Relaxed structures: BiVO4

The amount of S in BiVO4 was varied, by putting it in place of one O atom in cells of 48, 24 and 12 atoms. In each cell the atoms and the lattice relaxed.

S substituting for O in BiVO4 (I41/a), 3.12% S, relaxed in r2SCAN:
48
Lattice="-0.0496 0.0399 7.2639 7.3758 -0.0185 -0.0817 3.6334 11.8318 3.6546" pbc="T T T"
O 5 0.532 0.521
O 0.537 0.546 1.325
O 4.988 3.462 1.252
O 6.473 5.541 2.179
O 2.302 2.415 2.322
V 5.041 6.899 2.459
V 0.904 1.498 2.742
Bi 4.545 1.486 2.73
Bi 8.358 7.301 2.74
O 2.181 5.255 2.998
O 6.895 2.366 3.06
S 3.32 8.171 3.433
O 4.172 3.576 4.119
O 7.806 9.51 4.105
O 1.337 0.58 4.159
O 5.16 6.266 4.157
V 2.709 4.436 4.475
V 6.464 10.457 4.537
Bi 6.346 4.413 4.606
Bi 10.022 10.631 4.565
O 4.178 0.586 4.902
O 7.88 6.51 4.894
O 1.418 3.49 4.983
O 5.135 9.554 5.014
O 3.045 5.48 5.8
O 5.93 2.445 5.937
Bi 4.356 7.434 5.946
O 6.875 11.343 6.013
O 9.56 8.368 6.089
Bi 0.985 1.343 6.3
V 4.568 1.49 6.317
V 8.2 7.396 6.357
O 5.879 5.282 6.607
O 3.166 2.357 6.722
O 6.832 8.322 6.767
O 9.656 11.407 6.77
O 8.589 6.386 7.742
O 7.723 3.629 7.834
O 4.085 9.606 7.815
Bi 2.526 4.516 8.123
V 6.26 4.459 8.079
Bi 6.419 10.313 8.061
V 10.073 10.454 8.165
O 4.073 6.425 8.397
O 8.685 9.529 8.572
O 5.98 8.238 9.431
O 10.449 11.404 9.606
O 5.948 11.371 10.352

S substituting for O in BiVO4 (I41/a), 3.12% S, relaxed in PBEsol:
48
Lattice="-0.0205 0.0337 7.2431 7.3186 -0.0166 -0.0522 3.6224 11.713 3.6492" pbc="T T T"
O 4.927 0.53 0.513
O 4.919 3.435 1.249
O 0.522 0.555 1.318
O 6.462 5.461 2.226
O 2.309 2.401 2.317
V 5.01 6.854 2.505
V 0.902 1.492 2.73
Bi 4.525 1.505 2.736
Bi 8.31 7.242 2.704
O 2.246 5.218 3.018
O 6.828 2.377 3.069
S 3.307 8.103 3.412
O 1.318 0.567 4.142
O 4.174 3.506 4.114
O 7.754 9.396 4.123
O 5.184 6.256 4.195
V 2.72 4.379 4.479
V 6.407 10.355 4.537
Bi 6.384 4.377 4.592
Bi 9.94 10.451 4.6
O 4.136 0.579 4.903
O 7.882 6.398 4.919
O 1.38 3.445 4.956
O 5.052 9.464 5.015
O 3.085 5.377 5.828
O 5.938 2.406 5.938
O 6.821 11.24 5.997
Bi 4.439 7.394 6.051
O 9.493 8.341 6.075
Bi 0.935 1.38 6.3
V 4.538 1.484 6.314
V 8.16 7.324 6.352
O 5.9 5.262 6.631
O 3.133 2.376 6.712
O 6.728 8.193 6.734
O 9.601 11.26 6.796
O 7.703 3.552 7.809
O 8.579 6.352 7.751
O 4.105 9.448 7.781
Bi 2.63 4.442 8.077
V 6.264 4.41 8.079
Bi 6.369 10.252 8.083
V 10.019 10.296 8.175
O 4.117 6.349 8.382
O 8.613 9.379 8.579
O 6.006 8.165 9.434
O 10.391 11.254 9.591
O 5.925 11.24 10.321

S substituting for O in BiVO4 (I41/a), 6.25% S, relaxed in r2SCAN:
24
Lattice="3.6335 5.9874 0.0131 3.9079 -6.1577 -0.1647 0.1209 -0.1126 -7.2759" pbc="T T T"
O 4.434 -2.369 -6.848
O 5.592 0.307 -6.727
V 2.982 -1.558 -6.46
Bi 6.581 -1.647 -6.295
O 0.789 0.406 -5.933
O 1.787 -2.547 -5.835
O 3.325 -0.501 -5.161
Bi 4.818 1.315 -4.949
O 2.24 2.507 -4.837
V 1.005 1.389 -4.544
O 3.438 -4.051 -4.363
O 6.044 -0.804 -4.308
O 1.484 0.454 -3.063
O 4.083 3.793 -2.96
V 6.485 -1.649 -2.835
Bi 2.634 -1.441 -2.83
O 4.274 0.33 -2.5
O 5.262 -2.715 -2.406
O 2.495 -3.781 -1.659
O 6.603 -0.498 -1.484
V 5.19 0.936 -1.213
Bi 1.107 1.336 -0.96
O 2.226 -0.756 -0.735
S 3.437 2.162 -0.239

S substituting for O in BiVO4 (I41/a), 6.25% S, relaxed in PBEsol:
24
Lattice="3.664 5.9166 0.012 3.7565 -5.9732 -0.1154 0.0716 -0.0794 -7.2695" pbc="T T T"
O 4.292 -2.387 -6.81
O 5.355 0.367 -6.711
V 2.89 -1.499 -6.449
Bi 6.537 -1.45 -6.264
O 1.594 -2.414 -5.871
O 0.688 0.46 -5.941
O 3.245 -0.477 -5.084
Bi 4.576 1.413 -4.89
O 2.286 2.458 -4.786
V 0.955 1.42 -4.514
O 3.291 -3.737 -4.266
O 5.995 -0.629 -4.234
O 1.382 0.46 -3.074
O 4.088 3.668 -2.984
Bi 2.681 -1.444 -2.853
V 6.38 -1.521 -2.798
O 4.204 0.426 -2.514
O 5.053 -2.506 -2.387
O 2.426 -3.654 -1.569
O 6.53 -0.407 -1.404
V 5.104 0.99 -1.186
Bi 1.046 1.385 -0.942
O 2.272 -0.69 -0.707
S 3.371 2.22 -0.247
